Relaxed structures: CrNbO4

In CrNbO4, the spins of the Cr atoms were started parallel, alternating in sign from one plane of Cr to the next, or absent. Indices refer to the conventional cell of the ordered crystal (Cmmm). On the tetragonal axes of the simpler crystal in which Cr and Nb aren't told apart, (001) is of the type {001}, (010) is of the type {110} and (110) is of the type {100}. The atoms, the lattice and the sizes of the moments relaxed in each state.

CrNbO4 (Cmmm), spins ferromagnetic, unstable to distortion according to a learned potential, relaxed in PBE:
{"group": "Cmmm", "cell": {"a": 6.514, "b": 6.63, "c": 3.056}, "sites": [["Cr", "2a", 0, 0, 0], ["Nb", "2c", 0, 0.5, 0.5], ["O", "4h", 0.1951, 0, 0.5], ["O", "4i", 0, 0.3028, 0]]}

CrNbO4 (Cmmm), spins alternating (001) planes, relaxed in PBE:
{"group": "Cmmm", "cell": {"a": 6.521, "b": 6.624, "c": 3.057}, "sites": [["Cr", "2a", 0, 0, 0], ["Nb", "2c", 0, 0.5, 0.5], ["O", "4h", 0.196, 0, 0.5], ["O", "4i", 0, 0.3036, 0]]}

CrNbO4 (Cmmm), spins alternating (010) planes, relaxed in PBE:
{"group": "Cmmm", "cell": {"a": 6.509, "b": 6.627, "c": 3.06}, "sites": [["Cr", "2a", 0, 0, 0], ["Nb", "2c", 0, 0.5, 0.5], ["O", "4h", 0.1951, 0, 0.5], ["O", "4i", 0, 0.3035, 0]]}

CrNbO4 (started in Cmmm), spins alternating (110) planes, relaxed in PBE:
{"group": "P2/m", "cell": {"a": 4.639, "b": 3.061, "c": 4.646, "beta": 91.02}, "sites": [["Cr", "1a", 0, 0, 0], ["Nb", "1h", 0.5, 0.5, 0.5], ["O", "2m", 0.3029, 0, 0.6962], ["O", "2n", 0.1952, 0.5, 0.1947]]}

CrNbO4 (Cmmm), no spin, relaxed in PBE:
{"group": "Cmmm", "cell": {"a": 6.62, "b": 6.679, "c": 2.918}, "sites": [["Cr", "2a", 0, 0, 0], ["Nb", "2c", 0, 0.5, 0.5], ["O", "4h", 0.1943, 0, 0.5], ["O", "4i", 0, 0.2927, 0]]}
